Relaxed structures: BaSrSb4O12

A uniaxial stress strained BaSrSb4O12 along [100]. Positive strain is tensile. Indices refer to the conventional cell of the ordered crystal (P2/m). On the hexagonal axes of the simpler crystal in which Sr and Ba aren't told apart, [100] is of the type <11-20>. The atoms and the rest of the lattice relaxed, so that the only stress is the imposed one.

BaSrSb4O12 (P2/m), +0.75% uniaxial strain along [100], relaxed in PBEsol (VASP):
{"group": "P2/m", "cell": {"a": 5.363, "b": 9.194, "c": 5.581, "beta": 90.19}, "sites": [["Ba", "1a", 0, 0, 0], ["O", "2m", 0.3886, 0, 0.2975], ["O", "2n", 0.1255, 0.5, 0.7015], ["O", "4o", 0.1927, 0.1929, 0.6985], ["O", "4o", 0.3086, 0.312, 0.2952], ["Sb", "2k", 0, 0.3346, 0.5], ["Sb", "2l", 0.5, 0.169, 0.5], ["Sr", "1e", 0.5, 0.5, 0]]}

BaSrSb4O12 (P2/m), +1.5% uniaxial strain along [100], relaxed in PBEsol (VASP):
{"group": "P2/m", "cell": {"a": 5.403, "b": 9.163, "c": 5.57, "beta": 90.42}, "sites": [["Ba", "1a", 0, 0, 0], ["O", "2m", 0.3882, 0, 0.2972], ["O", "2n", 0.1256, 0.5, 0.7017], ["O", "4o", 0.1944, 0.1927, 0.6986], ["O", "4o", 0.307, 0.3122, 0.295], ["Sb", "2k", 0, 0.334, 0.5], ["Sb", "2l", 0.5, 0.1695, 0.5], ["Sr", "1e", 0.5, 0.5, 0]]}

BaSrSb4O12 (P2/m), +2.25% uniaxial strain along [100], relaxed in PBEsol (VASP):
{"group": "P2/m", "cell": {"a": 5.443, "b": 9.134, "c": 5.558, "beta": 90.65}, "sites": [["Ba", "1a", 0, 0, 0], ["O", "2m", 0.388, 0, 0.2969], ["O", "2n", 0.1256, 0.5, 0.702], ["O", "4o", 0.196, 0.1925, 0.6988], ["O", "4o", 0.3054, 0.3123, 0.2949], ["Sb", "2k", 0, 0.3335, 0.5], ["Sb", "2l", 0.5, 0.17, 0.5], ["Sr", "1e", 0.5, 0.5, 0]]}

BaSrSb4O12 (P2/m), +2.25% uniaxial strain along [100], other dimensions held, relaxed in PBEsol (VASP):
{"group": "P2/m", "cell": {"a": 5.443, "b": 9.225, "c": 5.592, "beta": 90.06}, "sites": [["Ba", "1a", 0, 0, 0], ["O", "2m", 0.3899, 0, 0.7016], ["O", "2n", 0.1227, 0.5, 0.2993], ["O", "4o", 0.1932, 0.1931, 0.3025], ["O", "4o", 0.3082, 0.3116, 0.7037], ["Sb", "2k", 0, 0.3341, 0.5], ["Sb", "2l", 0.5, 0.1694, 0.5], ["Sr", "1e", 0.5, 0.5, 0]]}
